Orthorhombic WSe3 from first principles

WSe3 was built from WO3 (Cmcm) by replacing O by Se.

Method
VASP relaxed the cell in PBEsol, with PBE PAW potentials (Se, W_sv), a 520 eV cutoff, Gaussian smearing of 0.1 eV. That geometry also served for r2SCAN (VASP). A copy was also relaxed with the machine-learned potential PET-OMAD-S.

Computing times, on virtual CPUs of a shared server
Method | k-points | One run
PBEsol (VASP) | 8×8×4 | 3.2 min on 4 CPUs
r2SCAN (VASP) | 8×8×4 | 4.3 min on 8 CPUs
PET-OMAD-S | n/a | under 1 s on 1 CPU
One run is the wall time to compute the 8-atom cell from scratch, at fixed geometry with those k-points, plus any analysis of its bands, orbitals and charges, which differs between methods.

A machine-learned potential finds that this structure, once disturbed, distorts and gains at least 237 meV per atom. The density of states is a broadened average over interpolated bands, and can be 20% or more from the value at the Fermi level itself.

Structure
{"space_group": "Cmcm (No. 63)", "abc_angstrom": [6.878, 7.426, 9.369], "angles": [90, 90, 90], "sites": [["Se", "4b", 0, 0.5, 0], ["Se", "8g", 0.2276, 0.2657, 0.25], ["W", "4c", 0, 0.5855, 0.25]]}

Stability
At 0 K, PET-OMAD-S finds it unstable against strain. In PBEsol it is unstable against its elements.

Properties
Formation energy (eV/atom): PBEsol gives 0.232
Volume per atom (Å³): PBEsol gives 29.91, PET-OMAD-S gives 29.53
Density of states at E_F (states/eV per atom): PBEsol gives 0.49, r2SCAN gives 0.41

It has no band gap in PBEsol, and the states at the Fermi level are mainly Se p and W d. Local-orbital PBE in the program CP2K has no result, as its cell changes shape by over a third as it relaxes.